Relaxed structures: HfZrGe2O8

Hydrostatic pressure was applied to HfZrGe2O8. The atoms and the lattice relaxed at each pressure.

HfZrGe2O8 (I-4), at 2.5 GPa, relaxed in PBE (GPAW):
{"group": "I-4", "cell": {"a": 4.896, "c": 10.589}, "sites": [["Ge", "2a", 0, 0, 0], ["Ge", "2c", 0, 0.5, 0.25], ["Hf", "2d", 0, 0.5, 0.75], ["O", "8g", 0.175, 0.7311, 0.9168], ["O", "8g", 0.176, 0.2318, 0.3329], ["Zr", "2b", 0, 0, 0.5]]}

HfZrGe2O8 (I-4), at 5 GPa, relaxed in PBE (GPAW):
{"group": "I-4", "cell": {"a": 4.882, "c": 10.536}, "sites": [["Ge", "2a", 0, 0, 0], ["Ge", "2c", 0, 0.5, 0.25], ["Hf", "2d", 0, 0.5, 0.75], ["O", "8g", 0.1753, 0.7314, 0.9163], ["O", "8g", 0.1762, 0.2321, 0.3335], ["Zr", "2b", 0, 0, 0.5]]}

HfZrGe2O8 (I-4), at 10 GPa, relaxed in PBE (GPAW):
{"group": "I-4", "cell": {"a": 4.854, "c": 10.441}, "sites": [["Ge", "2a", 0, 0, 0], ["Ge", "2c", 0, 0.5, 0.25], ["Hf", "2d", 0, 0.5, 0.75], ["O", "8g", 0.1759, 0.7322, 0.9153], ["O", "8g", 0.1768, 0.2328, 0.3344], ["Zr", "2b", 0, 0, 0.5]]}
